Relaxed structures: Fe6GaGe

Biaxial strain was applied to Fe6GaGe in the (0001) plane. Positive strain is tensile. Indices refer to the conventional cell of the ordered crystal (P-6m2). The atoms and the rest of the lattice relaxed, so that the only stress is the imposed one.

Fe6GaGe (P-6m2), spin-polarized, relaxed in WC (Quantum ESPRESSO):
{"group": "P-6m2", "cell": {"a": 5.093, "c": 4.142}, "sites": [["Fe", "3j", 0.5058, 0.0115, 0], ["Fe", "3k", 0.3453, 0.1727, 0.5], ["Ga", "1a", 0, 0, 0], ["Ge", "1d", "1/3", "2/3", 0.5]]}

Fe6GaGe (P-6m2), -1% biaxial strain in the (0001) plane, spin-polarized, relaxed in r2SCAN (VASP):
{"group": "P-6m2", "cell": {"a": 5.118, "c": 4.246}, "sites": [["Fe", "3j", 0.5061, 0.0122, 0], ["Fe", "3k", 0.3459, 0.173, 0.5], ["Ga", "1a", 0, 0, 0], ["Ge", "1d", "1/3", "2/3", 0.5]]}

Fe6GaGe (P-6m2), -1% biaxial strain in the (0001) plane, spin-polarized, relaxed in PBEsol (VASP):
{"group": "P-6m2", "cell": {"a": 5.028, "c": 4.148}, "sites": [["Fe", "3j", 0.5053, 0.0107, 0], ["Fe", "3k", 0.3436, 0.1718, 0.5], ["Ga", "1a", 0, 0, 0], ["Ge", "1d", "1/3", "2/3", 0.5]]}

Fe6GaGe (P-6m2), -2% biaxial strain in the (0001) plane, spin-polarized, relaxed in r2SCAN (VASP):
{"group": "P-6m2", "cell": {"a": 5.066, "c": 4.268}, "sites": [["Fe", "3j", 0.5057, 0.0113, 0], ["Fe", "3k", 0.345, 0.1725, 0.5], ["Ga", "1a", 0, 0, 0], ["Ge", "1d", "1/3", "2/3", 0.5]]}

Fe6GaGe (P-6m2), -2% biaxial strain in the (0001) plane, spin-polarized, relaxed in PBEsol (VASP):
{"group": "P-6m2", "cell": {"a": 4.977, "c": 4.173}, "sites": [["Fe", "3j", 0.5049, 0.0097, 0], ["Fe", "3k", 0.3426, 0.1713, 0.5], ["Ga", "1a", 0, 0, 0], ["Ge", "1d", "1/3", "2/3", 0.5]]}

Fe6GaGe (P-6m2), -3% biaxial strain in the (0001) plane, spin-polarized, relaxed in r2SCAN (VASP):
{"group": "P-6m2", "cell": {"a": 5.015, "c": 4.289}, "sites": [["Fe", "3j", 0.5052, 0.0105, 0], ["Fe", "3k", 0.3441, 0.172, 0.5], ["Ga", "1a", 0, 0, 0], ["Ge", "1d", "1/3", "2/3", 0.5]]}

Fe6GaGe (P-6m2), -3% biaxial strain in the (0001) plane, spin-polarized, relaxed in PBEsol (VASP):
{"group": "P-6m2", "cell": {"a": 4.926, "c": 4.197}, "sites": [["Fe", "3j", 0.5044, 0.0087, 0], ["Fe", "3k", 0.3416, 0.1708, 0.5], ["Ga", "1a", 0, 0, 0], ["Ge", "1d", "1/3", "2/3", 0.5]]}

Fe6GaGe (P-6m2), -3% biaxial strain in the (0001) plane, spin-polarized, relaxed in WC (Quantum ESPRESSO):
{"group": "P-6m2", "cell": {"a": 4.938, "c": 4.218}, "sites": [["Fe", "3j", 0.5046, 0.0092, 0], ["Fe", "3k", 0.342, 0.171, 0.5], ["Ga", "1a", 0, 0, 0], ["Ge", "1d", "1/3", "2/3", 0.5]]}

Fe6GaGe (P-6m2), -3% biaxial strain in the (0001) plane, other dimensions held, spin-polarized, relaxed in r2SCAN (VASP):
{"group": "P-6m2", "cell": {"a": 5.015, "c": 4.224}, "sites": [["Fe", "3j", 0.5051, 0.0103, 0], ["Fe", "3k", 0.3435, 0.1717, 0.5], ["Ga", "1a", 0, 0, 0], ["Ge", "1d", "1/3", "2/3", 0.5]]}

Fe6GaGe (P-6m2), -3% biaxial strain in the (0001) plane, other dimensions held, spin-polarized, relaxed in PBEsol (VASP):
{"group": "P-6m2", "cell": {"a": 4.926, "c": 4.122}, "sites": [["Fe", "3j", 0.5043, 0.0086, 0], ["Fe", "3k", 0.3416, 0.1708, 0.5], ["Ga", "1a", 0, 0, 0], ["Ge", "1d", "1/3", "2/3", 0.5]]}
